Relaxed structures from a DFT study of Mn on Si's site in Si3N4 (P63/m)

They can include metastable forms and reference structures, such as a clean host or a free molecule. Learned potentials proposed many of the starting structures, and made any amorphous part.

A periodic cell (MnN48Si35, charge -3, net moment 4 μB), relaxed in DD-RSH-CAM:
84
Lattice="3.8028 -6.5866 5.8122 -7.6055 0 5.8122 -3.8028 -6.5866 -5.8122" pbc="T T T"
N -2.784 -8.733 -2.167
N -6.209 -6.415 -2.173
N -2.334 -4.582 -2.134
N -1.152 -11.001 -0.885
Si -3.571 -9.268 -0.705
N -5.17 -8.569 -0.727
N -8.96 -6.823 -0.746
N -1.416 -6.774 -0.714
Si -6.152 -5.417 -0.746
Si -1.548 -5.06 -0.711
N -4.729 -4.456 -0.747
N -1.36 -1.943 -0.721
N -7.574 -8.768 0.718
N -2.788 -8.729 0.719
Si -8.949 -7.717 0.741
Si -1.357 -7.727 0.744
N -6.157 -6.379 0.727
N -2.369 -4.59 0.747
Si -3.965 -3.93 0.685
N -3.785 -2.202 0.729
Si -2.204 -1.497 0.731
N 0.031 -8.596 0.757
Si -5.953 -8.116 0.763
Mn -0.283 -10.616 0.945
N -3.999 -11.056 2.136
Si -2.591 -12.01 2.22
Si -3.379 -9.441 2.219
N -5.12 -8.595 2.191
N -8.963 -6.808 2.212
N -1.442 -6.763 2.21
Si -6.18 -5.433 2.18
Si 1.419 -5.411 2.184
Si -9.166 -5.063 2.194
Si -1.565 -5.059 2.2
N -7.541 -4.396 2.229
N -4.769 -4.421 2.154
N 0.025 -4.375 2.202
Si -7.391 -2.687 2.196
Si 0.233 -2.659 2.196
N -1.362 -1.97 2.18
N -1.699 -10.611 2.454
Si -0.223 -10.522 3.455
N -7.579 -8.782 3.634
Si -5.966 -8.133 3.625
Si 1.567 -8.121 3.621
Si -1.378 -7.738 3.649
N -6.146 -6.382 3.637
N 1.351 -6.405 3.604
N -2.414 -4.61 3.646
Si -3.991 -3.913 3.606
N -3.786 -2.209 3.604
Si -2.2 -1.53 3.642
Si -5.172 -1.18 3.636
N -6.272 -11.256 3.658
Si -7.842 -10.5 3.663
N -0.011 -8.78 3.668
N -2.837 -8.642 3.693
Si -8.954 -7.743 3.663
N -6.577 -2.183 3.651
N -3.733 -10.972 5.017
N -4.816 -4.361 5.046
Si -5.336 -11.669 5.089
Si -3.596 -9.249 5.092
N -5.172 -8.556 5.109
N -1.397 -6.79 5.113
Si -6.183 -5.419 5.084
Si 1.362 -5.421 5.054
Si -1.606 -5.073 5.108
N -7.56 -4.381 5.131
N -0.039 -4.392 5.101
Si -7.385 -2.666 5.103
N -6.019 -11.28 6.532
Si -6.026 -8.076 6.55
Si -1.378 -7.77 6.538
N -6.083 -6.321 6.537
N -2.512 -4.676 6.523
Si -4.032 -3.884 6.518
N -2.777 -8.784 6.553
N 1.402 -6.365 6.554
N -6.569 -2.149 6.551
N -5.147 -8.536 8.004
N -1.452 -6.838 7.992
Si -1.729 -5.119 7.996
N -4.812 -4.364 7.965

A periodic cell (MnN48Si35, charge +3, net moment 2 μB), relaxed in DD-RSH-CAM:
84
Lattice="3.8028 -6.5866 5.8122 -7.6055 0 5.8122 -3.8028 -6.5866 -5.8122" pbc="T T T"
N -2.781 -8.755 -2.183
Si -5.95 -8.053 -2.169
N -6.216 -6.373 -2.16
N -2.402 -4.611 -2.149
Si -3.993 -3.925 -2.119
N -1.044 -11.008 -0.877
Si -3.598 -9.272 -0.747
N -5.173 -8.557 -0.73
N -9.02 -6.791 -0.738
N -1.416 -6.794 -0.722
Si -6.216 -5.415 -0.708
Si -1.59 -5.065 -0.703
N -4.811 -4.394 -0.678
N -1.397 -1.97 -0.723
N -7.596 -8.774 0.63
Mn -0.258 -10.571 0.726
N -2.8 -8.794 0.718
N 0.004 -8.741 0.727
Si -6 -8.085 0.722
Si -8.984 -7.727 0.716
Si -1.489 -7.702 0.721
N -6.194 -6.373 0.733
N -2.425 -4.617 0.745
Si -2.209 -1.486 0.728
Si -4.013 -3.913 0.758
N -3.798 -2.186 0.827
N -3.808 -10.98 2.146
Si -2.437 -12.015 2.198
Si -5.391 -11.653 2.162
Si -3.612 -9.271 2.186
N -5.189 -8.553 2.175
N -9 -6.806 2.182
N -1.425 -6.811 2.181
Si -6.232 -5.439 2.185
Si -9.187 -5.084 2.214
Si -1.651 -5.111 2.182
N -7.607 -4.399 2.215
N -4.826 -4.414 2.192
N 0.014 -4.387 2.177
Si -7.394 -2.694 2.18
Si 0.22 -2.575 2.178
N -1.377 -1.948 2.183
N -1.033 -11.024 2.317
N -6.212 -11.195 3.609
Si -7.784 -10.489 3.579
N -2.795 -8.771 3.629
N 0.001 -8.79 3.596
Si -6.001 -8.087 3.631
Si 1.59 -8.116 3.624
Si -1.394 -7.769 3.639
Si -8.979 -7.74 3.632
N -6.203 -6.368 3.644
N 1.403 -6.395 3.6
N -2.423 -4.635 3.63
Si -4.017 -3.995 3.627
N -6.607 -2.19 3.643
N -3.807 -2.198 3.621
Si -5.272 -1.115 3.63
N -7.593 -8.77 3.672
Si 1.386 -5.444 5.045
N -0.003 -4.404 4.971
Si -5.381 -11.652 5.054
N -3.8 -10.977 5.088
Si -3.584 -9.27 5.085
N -5.17 -8.554 5.079
N -1.397 -6.82 5.087
Si -6.216 -5.423 5.085
Si -1.588 -5.103 5.079
N -4.817 -4.405 5.072
Si -7.414 -2.659 5.102
N -7.6 -4.386 5.211
N -6.197 -11.24 6.543
N -2.789 -8.776 6.544
Si -5.907 -8.065 6.534
Si -1.403 -7.748 6.549
N -6.165 -6.372 6.534
N 1.432 -6.348 6.53
N -2.409 -4.622 6.514
Si -3.981 -3.911 6.498
N -6.591 -2.152 6.538
N -4.791 -4.383 7.94
N -5.173 -8.563 7.991
N -1.422 -6.795 7.991
Si -6.119 -5.459 7.984

A periodic cell (MnN48Si35, charge +2, net moment 1 μB), relaxed in HSE06:
84
Lattice="3.8028 -6.5866 5.8122 -7.6055 0 5.8122 -3.8028 -6.5866 -5.8122" pbc="T T T"
N -2.78 -8.77 -2.175
N -6.19 -6.378 -2.179
N -2.421 -4.607 -2.168
N -1.012 -11.022 -0.755
Si -3.603 -9.261 -0.731
N -5.178 -8.553 -0.725
N -9.016 -6.79 -0.727
N -1.415 -6.783 -0.723
Si -6.215 -5.434 -0.721
Si -1.584 -5.049 -0.71
N -4.821 -4.403 -0.72
N -1.371 -1.973 -0.733
Mn -0.205 -10.501 0.725
N -2.783 -8.776 0.728
N 0.01 -8.757 0.724
Si -6.006 -8.098 0.728
Si -8.991 -7.738 0.727
Si -1.453 -7.695 0.729
N -6.192 -6.377 0.728
N -2.424 -4.608 0.733
Si -4.011 -3.913 0.735
N -3.799 -2.196 0.695
Si -2.2 -1.532 0.723
N -7.602 -8.773 0.751
Si -2.465 -12.049 2.175
Si -5.4 -11.658 2.16
N -3.806 -10.975 2.178
N -1.015 -11.025 2.209
Si -3.601 -9.26 2.183
N -5.179 -8.553 2.184
N -9.022 -6.789 2.184
N -1.412 -6.782 2.179
Si -6.212 -5.429 2.177
Si 1.384 -5.415 2.179
Si -9.174 -5.073 2.219
Si -1.59 -5.046 2.185
N -7.602 -4.388 2.176
N -4.822 -4.4 2.18
N 0.004 -4.387 2.182
Si -7.373 -2.672 2.181
Si 0.215 -2.671 2.177
N -1.371 -1.972 2.178
N -6.225 -11.199 3.62
Si -7.796 -10.492 3.598
N -2.775 -8.772 3.627
N 0.006 -8.772 3.577
Si -5.994 -8.084 3.635
Si 1.621 -8.095 3.629
Si -9.008 -7.732 3.638
Si -1.396 -7.727 3.629
N -6.195 -6.372 3.633
N 1.417 -6.374 3.629
N -2.427 -4.608 3.632
Si -4.012 -3.907 3.631
N -6.579 -2.172 3.631
N -3.798 -2.189 3.63
Si -2.203 -1.525 3.63
Si -5.181 -1.153 3.626
Si -0.19 -10.495 3.667
N -7.604 -8.77 3.681
Si -5.372 -11.664 5.046
N -3.798 -10.976 5.084
Si -3.573 -9.26 5.086
N -5.163 -8.553 5.082
N -1.395 -6.788 5.078
Si 1.34 -5.458 5.09
Si -6.218 -5.415 5.079
Si -1.601 -5.063 5.08
N -7.602 -4.385 5.084
N -4.821 -4.396 5.082
N -0.002 -4.39 5.091
Si -7.385 -2.669 5.083
N -6.208 -11.185 6.538
N -2.775 -8.761 6.537
Si -5.929 -8.063 6.537
Si -1.377 -7.737 6.531
N -6.184 -6.368 6.536
N 1.407 -6.391 6.537
N -2.431 -4.615 6.531
Si -4.012 -3.907 6.528
N -6.585 -2.17 6.538
N -5.162 -8.555 7.989
N -1.393 -6.79 7.985
N -4.819 -4.397 7.984

A periodic cell (MnN48Si35, charge +2, net moment 1 μB), relaxed in DD-RSH-CAM:
84
Lattice="3.8028 -6.5866 5.8122 -7.6055 0 5.8122 -3.8028 -6.5866 -5.8122" pbc="T T T"
N -2.783 -8.763 -2.178
Si -5.926 -8.054 -2.172
N -6.209 -6.373 -2.159
N -2.413 -4.614 -2.16
Si -3.996 -3.918 -2.116
N -1.042 -11.002 -0.875
Si -3.586 -9.284 -0.736
N -5.16 -8.551 -0.726
N -9.028 -6.787 -0.737
N -1.415 -6.788 -0.729
Si -6.21 -5.413 -0.709
Si -1.581 -5.053 -0.714
N -4.809 -4.39 -0.67
N -1.393 -1.968 -0.723
N -7.6 -8.771 0.615
Mn -0.254 -10.545 0.725
N -2.788 -8.78 0.728
N 0.006 -8.722 0.717
Si -6.002 -8.089 0.717
Si -9 -7.737 0.715
Si -1.489 -7.673 0.727
N -6.193 -6.373 0.73
N -2.409 -4.614 0.743
Si -2.196 -1.493 0.736
Si -3.99 -3.916 0.762
N -3.791 -2.188 0.829
Si -2.431 -12.013 2.199
Si -5.392 -11.644 2.162
N -3.806 -10.98 2.175
Si -3.605 -9.27 2.188
N -5.187 -8.556 2.172
N -9.005 -6.805 2.177
N -1.411 -6.793 2.185
Si -6.228 -5.434 2.181
Si 1.402 -5.407 2.176
Si -9.184 -5.083 2.211
Si -1.564 -5.06 2.183
N -7.605 -4.395 2.186
N -4.817 -4.416 2.193
N 0.016 -4.384 2.181
Si -7.399 -2.687 2.175
Si 0.225 -2.672 2.178
N -1.363 -1.959 2.186
N -1.042 -11.007 2.325
N -6.216 -11.191 3.609
Si -7.797 -10.493 3.567
N -2.793 -8.756 3.63
N 0.004 -8.783 3.596
Si -6.005 -8.088 3.625
Si 1.593 -8.094 3.63
Si -1.388 -7.751 3.636
Si -8.995 -7.746 3.63
N -6.196 -6.372 3.634
N 1.399 -6.382 3.609
N -2.408 -4.634 3.634
Si -3.997 -4.01 3.63
N -6.609 -2.173 3.631
N -3.799 -2.197 3.633
Si -5.272 -1.111 3.628
N -7.597 -8.77 3.667
Si -5.378 -11.647 5.05
N -3.796 -10.973 5.081
Si -3.583 -9.263 5.083
N -5.172 -8.548 5.079
N -1.389 -6.81 5.09
Si -6.228 -5.416 5.073
Si 1.378 -5.439 5.06
Si -1.575 -5.085 5.088
N -7.602 -4.383 5.09
N -4.814 -4.413 5.067
N 0.003 -4.403 5.082
Si -7.411 -2.669 5.091
N -6.18 -11.214 6.538
N -2.788 -8.765 6.541
Si -5.904 -8.036 6.534
Si -1.39 -7.747 6.545
N -6.172 -6.353 6.531
N 1.435 -6.357 6.541
N -2.419 -4.62 6.521
Si -3.993 -3.913 6.5
N -6.593 -2.167 6.533
N -4.807 -4.382 7.936
N -5.178 -8.554 7.989
N -1.413 -6.79 7.989
